AuBiSe4 (P2/m)

AuBiSe4 was derived from AuBiTe4 (Pc; itself made from AuTe2 by substitution) by replacing Te by Se.

Method
PBEsol: plane-wave DFT (GPAW), gave the structure
SevenNet-l3i5: machine-learned potential, relaxed for itself

Computing times, on virtual CPUs of a shared server
Method | k-points | One run
PBEsol (GPAW) | 7×9×5 | 2.8 min on 4 CPUs
r2SCAN+rVV10 (VASP) | 7×9×5 | not given
SevenNet-l3i5 | n/a | under 1 s on 1 CPU
One run is the wall time to compute the 6-atom cell from scratch, at fixed geometry with those k-points, plus any analysis of its bands, orbitals and charges, which differs between methods.

The density of states is a broadened average over interpolated bands, and can be 20% or more from the value at the Fermi level itself.

Structure
The crystal is monoclinic (P2/m). Its primitive cell in POSCAR format:
AuBiSe4
1.0
-3.1596 0 4.3893
0 -3.9227 0
5.8934 0 4.0117
Se Au Bi
4 1 1
Direct
0.8719 0.5 0.8876
0.2575 0 0.116
0.127 0.5 0.6185
0.7414 0 0.3901
0.4995 0.5 0.253
0.4995 0 0.753

Properties
Method | Formation energy (eV/atom) | Volume per atom (Å³) | Bulk modulus (GPa) | Density of states at E_F (states/eV per atom)
PBEsol | −0.131 | 25.20 | n/a | 0.19
SevenNet-l3i5 | −0.170 | 27.56 | 16 | n/a

It has no band gap in PBEsol, and the states at the Fermi level are mainly Se p.

Stability
At 0 K, SevenNet-l3i5 finds no imaginary vibration in a supercell of 24 atoms.